Relaxed structures: CoSi2

Films of CoSi2 with (110) faces were cut to different thicknesses. Each has the bulk's composition, and bare surfaces. The in-plane lattice was held at the bulk's, and all atoms relaxed.

The (110) surface of CoSi2 (Fm-3m), 11.3 Å film, relaxed in PBEsol (GPAW):
18
Lattice="3.7664 0 0 0 5.3265 0 0 0 22.392" pbc="T T F"
Co 1.883 2.663 6.467
Si 0 1.343 6.551
Si 0 3.984 6.551
Co 0 0 8.388
Si 1.883 1.34 8.353
Si 1.883 3.986 8.353
Co 1.883 2.663 10.246
Si 0 1.337 10.267
Si 0 3.989 10.267
Co 0 0 12.146
Si 1.883 1.326 12.125
Si 1.883 4 12.125
Si 0 1.323 14.039
Co 1.883 2.663 14.004
Si 0 4.004 14.039
Si 1.883 1.32 15.841
Si 1.883 4.006 15.841
Co 0 0 15.925

The (110) surface of CoSi2 (Fm-3m), 15.0 Å film, relaxed in PBEsol (GPAW):
24
Lattice="3.7664 0 0 0 5.3265 0 0 0 26.1488" pbc="T T F"
Si 0 1.341 6.542
Co 1.883 2.663 6.459
Si 0 3.986 6.542
Si 1.883 1.344 8.349
Si 1.883 3.982 8.349
Co 0 0 8.38
Co 1.883 2.663 10.24
Si 0 1.332 10.261
Si 0 3.995 10.261
Co 0 0 12.137
Si 1.883 1.331 12.127
Si 1.883 3.996 12.127
Si 0 1.333 14.022
Co 1.883 2.663 14.012
Si 0 3.994 14.022
Co 0 0 15.909
Si 1.883 1.331 15.888
Si 1.883 3.995 15.888
Si 0 1.319 17.8
Co 1.883 2.663 17.768
Si 0 4.007 17.8
Si 1.883 1.323 19.607
Si 1.883 4.004 19.607
Co 0 0 19.69
